Relaxed structures: TaMo3S6Se2

A uniaxial stress strained TaMo3S6Se2 along [100]. Positive strain is tensile. Indices refer to the conventional cell of the ordered crystal (Imm2). The atoms and the rest of the lattice relaxed, so that the only stress is the imposed one.

TaMo3S6Se2 (Imm2), -2% uniaxial strain along [100], relaxed in PBE+D3(BJ):
{"group": "Imm2", "cell": {"a": 3.161, "b": 24.319, "c": 5.606}, "sites": [["Mo", "2b", 0, 0.5, 0.3352], ["Mo", "4d", 0, 0.25, 0.6662], ["S", "4d", 0, 0.0639, 0.6692], ["S", "4d", 0, 0.1873, 0.3347], ["S", "4d", 0, 0.4349, 0.6623], ["Se", "4d", 0, 0.3207, 0.3342], ["Ta", "2a", 0, 0, 0.3316]]}

TaMo3S6Se2 (Imm2), -1% uniaxial strain along [100], relaxed in PBE+D3(BJ):
{"group": "Imm2", "cell": {"a": 3.193, "b": 24.286, "c": 5.594}, "sites": [["Mo", "2b", 0, 0.5, 0.6642], ["Mo", "4d", 0, 0.25, 0.3344], ["S", "4d", 0, 0.0638, 0.3294], ["S", "4d", 0, 0.1874, 0.6666], ["S", "4d", 0, 0.435, 0.3364], ["Se", "4d", 0, 0.3206, 0.6672], ["Ta", "2a", 0, 0, 0.668]]}

TaMo3S6Se2 (Imm2), +1% uniaxial strain along [100], relaxed in PBE+D3(BJ):
{"group": "Imm2", "cell": {"a": 3.258, "b": 24.224, "c": 5.57}, "sites": [["Mo", "2b", 0, 0.5, 0.3363], ["Mo", "4d", 0, 0.25, 0.6653], ["S", "4d", 0, 0.0636, 0.6726], ["S", "4d", 0, 0.1877, 0.3315], ["S", "4d", 0, 0.4352, 0.6656], ["Se", "4d", 0, 0.3204, 0.3308], ["Ta", "2a", 0, 0, 0.332]]}

TaMo3S6Se2 (Imm2), +2% uniaxial strain along [100], relaxed in PBE+D3(BJ):
{"group": "Imm2", "cell": {"a": 3.29, "b": 24.196, "c": 5.556}, "sites": [["Mo", "2b", 0, 0.5, 0.6629], ["Mo", "4d", 0, 0.25, 0.3354], ["S", "4d", 0, 0.0635, 0.3258], ["S", "4d", 0, 0.1878, 0.67], ["S", "4d", 0, 0.4353, 0.3328], ["Se", "4d", 0, 0.3204, 0.6708], ["Ta", "2a", 0, 0, 0.6674]]}

TaMo3S6Se2 (Imm2), +2% uniaxial strain along [100], other dimensions held, relaxed in PBE+D3(BJ):
{"group": "Imm2", "cell": {"a": 3.29, "b": 24.255, "c": 5.582}, "sites": [["Mo", "2b", 0, 0.5, 0.6631], ["Mo", "4d", 0, 0.25, 0.3352], ["S", "4d", 0, 0.0632, 0.3263], ["S", "4d", 0, 0.1881, 0.6695], ["S", "4d", 0, 0.4356, 0.3334], ["Se", "4d", 0, 0.3201, 0.6703], ["Ta", "2a", 0, 0, 0.6675]]}
